Relaxed structures: C18H10Cl2

Hydrostatic pressure was applied to C18H10Cl2. The atoms and the lattice relaxed at each pressure.

C18H10Cl2 (P-1), relaxed in HSE06+D3 (VASP):
{"group": "P-1", "cell": {"a": 3.895, "b": 8.582, "c": 19.563, "alpha": 93.38, "beta": 91.74, "gamma": 99.44}, "sites": [["C", "2i", 0.0019, 0.0059, 0.0953], ["C", "2i", 0.0262, 0.9361, 0.521], ["C", "2i", 0.0335, 0.9498, 0.027], ["C", "2i", 0.0892, 0.8471, 0.8874], ["C", "2i", 0.1006, 0.2199, 0.5032], ["C", "2i", 0.1237, 0.7887, 0.8188], ["C", "2i", 0.1267, 0.8023, 0.0097], ["C", "2i", 0.1546, 0.7496, 0.9422], ["C", "2i", 0.2023, 0.9756, 0.5853], ["C", "2i", 0.2174, 0.6447, 0.8053], ["C", "2i", 0.2493, 0.599, 0.9252], ["C", "2i", 0.2735, 0.2555, 0.5663], ["C", "2i", 0.2809, 0.5478, 0.8591], ["C", "2i", 0.3271, 0.1307, 0.6094], ["C", "2i", 0.3748, 0.6736, 0.3054], ["C", "2i", 0.4046, 0.4149, 0.5899], ["C", "2i", 0.4226, 0.5505, 0.3483], ["C", "2i", 0.495, 0.8275, 0.3257], ["Cl", "2i", 0.0769, 0.8867, 0.1598], ["Cl", "2i", 0.2682, 0.8246, 0.6354], ["H", "2i", 0.0634, 0.3157, 0.4717], ["H", "2i", 0.0747, 0.8611, 0.7773], ["H", "2i", 0.1807, 0.7276, 0.05], ["H", "2i", 0.2381, 0.6438, 0.2562], ["H", "2i", 0.2448, 0.6027, 0.7528], ["H", "2i", 0.2963, 0.5259, 0.9667], ["H", "2i", 0.3191, 0.4288, 0.3316], ["H", "2i", 0.3557, 0.4335, 0.8471], ["H", "2i", 0.3629, 0.5085, 0.5574], ["H", "2i", 0.4549, 0.9203, 0.2928]]}

C18H10Cl2 (P-1), relaxed in r2SCAN+D3(BJ)-ATM (our DFT code):
{"group": "P-1", "cell": {"a": 3.794, "b": 8.578, "c": 19.493, "alpha": 93.07, "beta": 91.41, "gamma": 99.73}, "sites": [["C", "2i", 0.0044, 0.006, 0.0957], ["C", "2i", 0.0275, 0.9355, 0.5211], ["C", "2i", 0.0349, 0.9493, 0.0272], ["C", "2i", 0.0883, 0.847, 0.8867], ["C", "2i", 0.1002, 0.2207, 0.5032], ["C", "2i", 0.1234, 0.7892, 0.8179], ["C", "2i", 0.1279, 0.8015, 0.0098], ["C", "2i", 0.1547, 0.7488, 0.9419], ["C", "2i", 0.2082, 0.9753, 0.5854], ["C", "2i", 0.2182, 0.6446, 0.8043], ["C", "2i", 0.2491, 0.5981, 0.9249], ["C", "2i", 0.2774, 0.2562, 0.5666], ["C", "2i", 0.2812, 0.5471, 0.8583], ["C", "2i", 0.3338, 0.1307, 0.61], ["C", "2i", 0.3654, 0.673, 0.3045], ["C", "2i", 0.4095, 0.4157, 0.5903], ["C", "2i", 0.4144, 0.5496, 0.3476], ["C", "2i", 0.4866, 0.8277, 0.325], ["Cl", "2i", 0.0847, 0.8857, 0.1612], ["Cl", "2i", 0.2805, 0.8221, 0.6359], ["H", "2i", 0.0622, 0.3167, 0.4716], ["H", "2i", 0.0743, 0.862, 0.7763], ["H", "2i", 0.1825, 0.7264, 0.0502], ["H", "2i", 0.2271, 0.6434, 0.2551], ["H", "2i", 0.2465, 0.603, 0.7517], ["H", "2i", 0.295, 0.5246, 0.9666], ["H", "2i", 0.3099, 0.4277, 0.3309], ["H", "2i", 0.3561, 0.4326, 0.8464], ["H", "2i", 0.3661, 0.5095, 0.5576], ["H", "2i", 0.4463, 0.9209, 0.292]]}

C18H10Cl2 (P-1), at 1 GPa, relaxed in HSE06+D3 (VASP):
{"group": "P-1", "cell": {"a": 3.733, "b": 8.416, "c": 19.293, "alpha": 92.74, "beta": 91.46, "gamma": 98.74}, "sites": [["C", "2i", 0.0061, 0.005, 0.0964], ["C", "2i", 0.027, 0.9348, 0.5215], ["C", "2i", 0.036, 0.9482, 0.0273], ["C", "2i", 0.088, 0.8452, 0.8861], ["C", "2i", 0.0994, 0.2235, 0.5025], ["C", "2i", 0.1215, 0.7869, 0.8166], ["C", "2i", 0.1321, 0.7976, 0.0099], ["C", "2i", 0.1575, 0.7444, 0.9416], ["C", "2i", 0.2054, 0.974, 0.5867], ["C", "2i", 0.2202, 0.6402, 0.8029], ["C", "2i", 0.2551, 0.5908, 0.9243], ["C", "2i", 0.2754, 0.2587, 0.5665], ["C", "2i", 0.2876, 0.5399, 0.8573], ["C", "2i", 0.3299, 0.1312, 0.6108], ["C", "2i", 0.368, 0.672, 0.3034], ["C", "2i", 0.4089, 0.4201, 0.5899], ["C", "2i", 0.4147, 0.5462, 0.3475], ["C", "2i", 0.4909, 0.8279, 0.3234], ["Cl", "2i", 0.087, 0.8824, 0.1618], ["Cl", "2i", 0.2764, 0.8199, 0.6379], ["H", "2i", 0.0609, 0.3212, 0.4701], ["H", "2i", 0.0682, 0.8616, 0.7747], ["H", "2i", 0.1904, 0.7209, 0.0508], ["H", "2i", 0.2292, 0.6424, 0.2534], ["H", "2i", 0.2481, 0.5982, 0.7497], ["H", "2i", 0.303, 0.5148, 0.9662], ["H", "2i", 0.3073, 0.4231, 0.3311], ["H", "2i", 0.3655, 0.4234, 0.8451], ["H", "2i", 0.3668, 0.5159, 0.5566], ["H", "2i", 0.4518, 0.9232, 0.2897]]}

C18H10Cl2 (P-1), at 1 GPa, relaxed in r2SCAN+D3(BJ) (our DFT code):
{"group": "P-1", "cell": {"a": 3.641, "b": 8.396, "c": 19.205, "alpha": 92.44, "beta": 91.04, "gamma": 99.04}, "sites": [["C", "2i", 0.0086, 0.0043, 0.0969], ["C", "2i", 0.0289, 0.9339, 0.5215], ["C", "2i", 0.0376, 0.9475, 0.0274], ["C", "2i", 0.0874, 0.8455, 0.8851], ["C", "2i", 0.0995, 0.2249, 0.5026], ["C", "2i", 0.1217, 0.7881, 0.8153], ["C", "2i", 0.1334, 0.7964, 0.0097], ["C", "2i", 0.1581, 0.7437, 0.9409], ["C", "2i", 0.2122, 0.9733, 0.5866], ["C", "2i", 0.2213, 0.6405, 0.8013], ["C", "2i", 0.2549, 0.5896, 0.9234], ["C", "2i", 0.2799, 0.2599, 0.5668], ["C", "2i", 0.2879, 0.5392, 0.8558], ["C", "2i", 0.337, 0.1312, 0.6113], ["C", "2i", 0.3585, 0.6716, 0.3023], ["C", "2i", 0.4046, 0.5451, 0.3467], ["C", "2i", 0.4156, 0.4214, 0.5904], ["C", "2i", 0.4826, 0.8285, 0.3227], ["Cl", "2i", 0.095, 0.8801, 0.163], ["Cl", "2i", 0.2913, 0.817, 0.6381], ["H", "2i", 0.0604, 0.3232, 0.4701], ["H", "2i", 0.0687, 0.8637, 0.7733], ["H", "2i", 0.1922, 0.719, 0.0507], ["H", "2i", 0.2191, 0.6423, 0.2521], ["H", "2i", 0.2495, 0.5992, 0.7478], ["H", "2i", 0.2952, 0.4217, 0.3303], ["H", "2i", 0.3015, 0.5126, 0.9653], ["H", "2i", 0.3654, 0.4223, 0.8434], ["H", "2i", 0.3727, 0.5177, 0.5569], ["H", "2i", 0.4444, 0.9244, 0.2889]]}

C18H10Cl2 (P-1), at 1 GPa, relaxed in r2SCAN+D3(BJ)-ATM (our DFT code):
{"group": "P-1", "cell": {"a": 3.659, "b": 8.423, "c": 19.236, "alpha": 92.54, "beta": 91.02, "gamma": 99.14}, "sites": [["C", "2i", 0.009, 0.0051, 0.0968], ["C", "2i", 0.029, 0.9342, 0.5214], ["C", "2i", 0.0374, 0.9479, 0.0274], ["C", "2i", 0.0863, 0.8451, 0.8853], ["C", "2i", 0.0994, 0.2242, 0.5027], ["C", "2i", 0.1205, 0.7876, 0.8156], ["C", "2i", 0.1328, 0.7972, 0.0098], ["C", "2i", 0.1569, 0.744, 0.9411], ["C", "2i", 0.2118, 0.9737, 0.5865], ["C", "2i", 0.2199, 0.6405, 0.8017], ["C", "2i", 0.2541, 0.5906, 0.9236], ["C", "2i", 0.2794, 0.2592, 0.5668], ["C", "2i", 0.2866, 0.5399, 0.8561], ["C", "2i", 0.3366, 0.1312, 0.6111], ["C", "2i", 0.359, 0.6716, 0.3027], ["C", "2i", 0.4062, 0.5457, 0.3469], ["C", "2i", 0.4142, 0.4206, 0.5903], ["C", "2i", 0.4828, 0.8282, 0.3231], ["Cl", "2i", 0.0953, 0.8819, 0.1629], ["Cl", "2i", 0.2897, 0.8179, 0.6378], ["H", "2i", 0.0603, 0.322, 0.4703], ["H", "2i", 0.0673, 0.8625, 0.7737], ["H", "2i", 0.1916, 0.7203, 0.0508], ["H", "2i", 0.2192, 0.6422, 0.2526], ["H", "2i", 0.2482, 0.5989, 0.7484], ["H", "2i", 0.2975, 0.4225, 0.3305], ["H", "2i", 0.301, 0.5144, 0.9656], ["H", "2i", 0.3644, 0.4234, 0.8439], ["H", "2i", 0.3709, 0.5165, 0.557], ["H", "2i", 0.4438, 0.9238, 0.2894]]}

C18H10Cl2 (P-1), at 2 GPa, relaxed in HSE06+D3 (VASP):
{"group": "P-1", "cell": {"a": 3.63, "b": 8.315, "c": 19.095, "alpha": 92.27, "beta": 91.02, "gamma": 98.52}, "sites": [["C", "2i", 0.01, 0.0044, 0.0973], ["C", "2i", 0.0282, 0.9337, 0.5217], ["C", "2i", 0.0382, 0.9474, 0.0275], ["C", "2i", 0.0861, 0.8438, 0.8852], ["C", "2i", 0.0981, 0.2261, 0.5022], ["C", "2i", 0.1191, 0.7858, 0.815], ["C", "2i", 0.1359, 0.7947, 0.0101], ["C", "2i", 0.1596, 0.7414, 0.9411], ["C", "2i", 0.2095, 0.9726, 0.5873], ["C", "2i", 0.2213, 0.6376, 0.801], ["C", "2i", 0.259, 0.586, 0.9235], ["C", "2i", 0.2775, 0.2607, 0.5666], ["C", "2i", 0.2918, 0.5355, 0.8559], ["C", "2i", 0.3331, 0.1313, 0.6115], ["C", "2i", 0.3606, 0.6715, 0.3023], ["C", "2i", 0.4069, 0.5438, 0.3471], ["C", "2i", 0.4128, 0.4233, 0.59], ["C", "2i", 0.4853, 0.8287, 0.3223], ["Cl", "2i", 0.0954, 0.8803, 0.1632], ["Cl", "2i", 0.2846, 0.8167, 0.639], ["H", "2i", 0.0579, 0.3252, 0.4694], ["H", "2i", 0.0625, 0.8618, 0.7727], ["H", "2i", 0.1976, 0.717, 0.0514], ["H", "2i", 0.2195, 0.6423, 0.252], ["H", "2i", 0.249, 0.5957, 0.7474], ["H", "2i", 0.2962, 0.4199, 0.3308], ["H", "2i", 0.3076, 0.5081, 0.9657], ["H", "2i", 0.3701, 0.5208, 0.5564], ["H", "2i", 0.372, 0.4176, 0.8435], ["H", "2i", 0.4461, 0.9257, 0.2882]]}

C18H10Cl2 (P-1), at 2 GPa, relaxed in r2SCAN+D3(BJ)-ATM (our DFT code):
{"group": "P-1", "cell": {"a": 3.574, "b": 8.324, "c": 19.062, "alpha": 92.18, "beta": 90.65, "gamma": 98.79}, "sites": [["C", "2i", 0.0118, 0.0049, 0.0975], ["C", "2i", 0.0298, 0.9333, 0.5217], ["C", "2i", 0.0389, 0.9471, 0.0276], ["C", "2i", 0.0854, 0.8435, 0.8846], ["C", "2i", 0.0982, 0.2265, 0.5023], ["C", "2i", 0.1189, 0.7859, 0.8143], ["C", "2i", 0.1365, 0.7945, 0.01], ["C", "2i", 0.1591, 0.7409, 0.9407], ["C", "2i", 0.214, 0.9726, 0.5871], ["C", "2i", 0.2218, 0.6373, 0.8002], ["C", "2i", 0.2582, 0.5856, 0.9231], ["C", "2i", 0.2802, 0.2611, 0.5668], ["C", "2i", 0.2915, 0.5351, 0.8551], ["C", "2i", 0.3381, 0.1312, 0.6117], ["C", "2i", 0.3544, 0.6712, 0.3018], ["C", "2i", 0.4005, 0.5435, 0.3466], ["C", "2i", 0.4173, 0.4235, 0.5902], ["C", "2i", 0.4803, 0.829, 0.322], ["Cl", "2i", 0.102, 0.88, 0.1641], ["Cl", "2i", 0.2966, 0.8152, 0.6388], ["H", "2i", 0.0581, 0.3255, 0.4694], ["H", "2i", 0.0622, 0.862, 0.772], ["H", "2i", 0.1985, 0.7167, 0.0514], ["H", "2i", 0.2129, 0.642, 0.2514], ["H", "2i", 0.25, 0.5956, 0.7464], ["H", "2i", 0.2885, 0.4195, 0.3303], ["H", "2i", 0.3058, 0.5078, 0.9654], ["H", "2i", 0.372, 0.4173, 0.8427], ["H", "2i", 0.3739, 0.5209, 0.5565], ["H", "2i", 0.4421, 0.9262, 0.288]]}

C18H10Cl2 (P-1), at 3 GPa, relaxed in HSE06+D3 (VASP):
{"group": "P-1", "cell": {"a": 3.555, "b": 8.239, "c": 18.951, "alpha": 91.94, "beta": 90.65, "gamma": 98.35}, "sites": [["C", "2i", 0.0119, 0.0042, 0.0979], ["C", "2i", 0.0294, 0.933, 0.5219], ["C", "2i", 0.0395, 0.9468, 0.0277], ["C", "2i", 0.0853, 0.8427, 0.8846], ["C", "2i", 0.097, 0.2279, 0.502], ["C", "2i", 0.1178, 0.7848, 0.8139], ["C", "2i", 0.1387, 0.7927, 0.0103], ["C", "2i", 0.161, 0.739, 0.9408], ["C", "2i", 0.212, 0.9716, 0.5877], ["C", "2i", 0.223, 0.6355, 0.7999], ["C", "2i", 0.2621, 0.5823, 0.9232], ["C", "2i", 0.2783, 0.2622, 0.5667], ["C", "2i", 0.2955, 0.532, 0.855], ["C", "2i", 0.3355, 0.1313, 0.6119], ["C", "2i", 0.3554, 0.6714, 0.3015], ["C", "2i", 0.4014, 0.5422, 0.3468], ["C", "2i", 0.416, 0.4257, 0.59], ["C", "2i", 0.4825, 0.8295, 0.3215], ["Cl", "2i", 0.1, 0.8787, 0.1642], ["Cl", "2i", 0.2915, 0.8145, 0.6397], ["H", "2i", 0.0557, 0.328, 0.4688], ["H", "2i", 0.0588, 0.8617, 0.7714], ["H", "2i", 0.2026, 0.7143, 0.052], ["H", "2i", 0.2124, 0.6422, 0.2511], ["H", "2i", 0.251, 0.5935, 0.7459], ["H", "2i", 0.288, 0.4176, 0.3307], ["H", "2i", 0.3108, 0.5031, 0.9655], ["H", "2i", 0.3732, 0.5244, 0.556], ["H", "2i", 0.3775, 0.4132, 0.8426], ["H", "2i", 0.4437, 0.9279, 0.2872]]}

C18H10Cl2 (P-1), at 3 GPa, relaxed in rVV10 (our DFT code):
{"group": "P-1", "cell": {"a": 3.508, "b": 8.265, "c": 18.999, "alpha": 91.74, "beta": 90.37, "gamma": 98.54}, "sites": [["C", "2i", 0.0103, 0.0038, 0.0981], ["C", "2i", 0.0305, 0.9324, 0.522], ["C", "2i", 0.0393, 0.946, 0.0279], ["C", "2i", 0.0889, 0.8427, 0.8839], ["C", "2i", 0.0965, 0.229, 0.502], ["C", "2i", 0.122, 0.7853, 0.8131], ["C", "2i", 0.1401, 0.7915, 0.0104], ["C", "2i", 0.1639, 0.7378, 0.9406], ["C", "2i", 0.2148, 0.9716, 0.588], ["C", "2i", 0.2276, 0.6349, 0.7988], ["C", "2i", 0.2648, 0.5806, 0.9227], ["C", "2i", 0.2809, 0.2635, 0.5671], ["C", "2i", 0.2992, 0.5304, 0.8541], ["C", "2i", 0.338, 0.1316, 0.6126], ["C", "2i", 0.3518, 0.6699, 0.3003], ["C", "2i", 0.3943, 0.5405, 0.346], ["C", "2i", 0.4205, 0.4273, 0.5903], ["C", "2i", 0.4806, 0.8292, 0.3204], ["Cl", "2i", 0.1003, 0.876, 0.1657], ["Cl", "2i", 0.3004, 0.8116, 0.6405], ["H", "2i", 0.0549, 0.3295, 0.4686], ["H", "2i", 0.0637, 0.863, 0.7704], ["H", "2i", 0.2031, 0.7124, 0.0523], ["H", "2i", 0.2104, 0.6408, 0.2494], ["H", "2i", 0.2552, 0.593, 0.7446], ["H", "2i", 0.2777, 0.4155, 0.33], ["H", "2i", 0.3122, 0.5006, 0.9653], ["H", "2i", 0.3785, 0.5266, 0.5561], ["H", "2i", 0.3806, 0.4109, 0.8416], ["H", "2i", 0.445, 0.9282, 0.2858]]}

C18H10Cl2 (P-1), at 3 GPa, relaxed in r2SCAN+D3(BJ) (our DFT code):
{"group": "P-1", "cell": {"a": 3.498, "b": 8.235, "c": 18.901, "alpha": 91.82, "beta": 90.27, "gamma": 98.61}, "sites": [["C", "2i", 0.0133, 0.0043, 0.0981], ["C", "2i", 0.031, 0.9325, 0.5218], ["C", "2i", 0.0401, 0.9464, 0.0278], ["C", "2i", 0.0853, 0.8425, 0.8839], ["C", "2i", 0.0966, 0.2287, 0.5021], ["C", "2i", 0.1192, 0.7852, 0.8131], ["C", "2i", 0.1399, 0.7922, 0.0103], ["C", "2i", 0.162, 0.7384, 0.9405], ["C", "2i", 0.2165, 0.9716, 0.5876], ["C", "2i", 0.2248, 0.6351, 0.7988], ["C", "2i", 0.2624, 0.5814, 0.9227], ["C", "2i", 0.2817, 0.263, 0.5669], ["C", "2i", 0.2965, 0.5312, 0.8541], ["C", "2i", 0.3399, 0.1315, 0.6122], ["C", "2i", 0.3497, 0.6706, 0.3009], ["C", "2i", 0.394, 0.5413, 0.3463], ["C", "2i", 0.4205, 0.4266, 0.5902], ["C", "2i", 0.4776, 0.8296, 0.321], ["Cl", "2i", 0.1058, 0.8779, 0.1651], ["Cl", "2i", 0.3041, 0.8126, 0.6396], ["H", "2i", 0.0546, 0.3289, 0.4689], ["H", "2i", 0.0604, 0.8626, 0.7706], ["H", "2i", 0.2041, 0.7135, 0.052], ["H", "2i", 0.2071, 0.6415, 0.2502], ["H", "2i", 0.253, 0.5934, 0.7447], ["H", "2i", 0.2785, 0.4166, 0.3302], ["H", "2i", 0.31, 0.502, 0.9651], ["H", "2i", 0.3774, 0.5254, 0.5562], ["H", "2i", 0.3785, 0.4123, 0.8416], ["H", "2i", 0.4404, 0.9284, 0.2868]]}

C18H10Cl2 (P-1), at 3 GPa, relaxed in r2SCAN+D3(BJ)-ATM (our DFT code):
{"group": "P-1", "cell": {"a": 3.51, "b": 8.248, "c": 18.927, "alpha": 91.89, "beta": 90.3, "gamma": 98.6}, "sites": [["C", "2i", 0.014, 0.0046, 0.098], ["C", "2i", 0.0306, 0.9326, 0.5218], ["C", "2i", 0.0404, 0.9466, 0.0278], ["C", "2i", 0.0846, 0.8424, 0.884], ["C", "2i", 0.097, 0.2283, 0.5021], ["C", "2i", 0.1177, 0.7849, 0.8133], ["C", "2i", 0.1394, 0.7925, 0.0102], ["C", "2i", 0.1609, 0.7386, 0.9405], ["C", "2i", 0.2162, 0.9717, 0.5875], ["C", "2i", 0.2234, 0.6352, 0.7991], ["C", "2i", 0.2616, 0.582, 0.9227], ["C", "2i", 0.2811, 0.2627, 0.5669], ["C", "2i", 0.2954, 0.5316, 0.8542], ["C", "2i", 0.3397, 0.1314, 0.6121], ["C", "2i", 0.3501, 0.6708, 0.3011], ["C", "2i", 0.395, 0.5417, 0.3464], ["C", "2i", 0.4203, 0.426, 0.5902], ["C", "2i", 0.478, 0.8295, 0.3212], ["Cl", "2i", 0.1067, 0.8786, 0.165], ["Cl", "2i", 0.3019, 0.8129, 0.6395], ["H", "2i", 0.0556, 0.3283, 0.469], ["H", "2i", 0.0587, 0.8619, 0.7708], ["H", "2i", 0.2037, 0.7141, 0.0519], ["H", "2i", 0.2072, 0.6417, 0.2505], ["H", "2i", 0.2515, 0.5933, 0.7449], ["H", "2i", 0.28, 0.4172, 0.3303], ["H", "2i", 0.3096, 0.5028, 0.9652], ["H", "2i", 0.377, 0.5246, 0.5562], ["H", "2i", 0.3775, 0.4129, 0.8417], ["H", "2i", 0.4404, 0.9281, 0.2871]]}
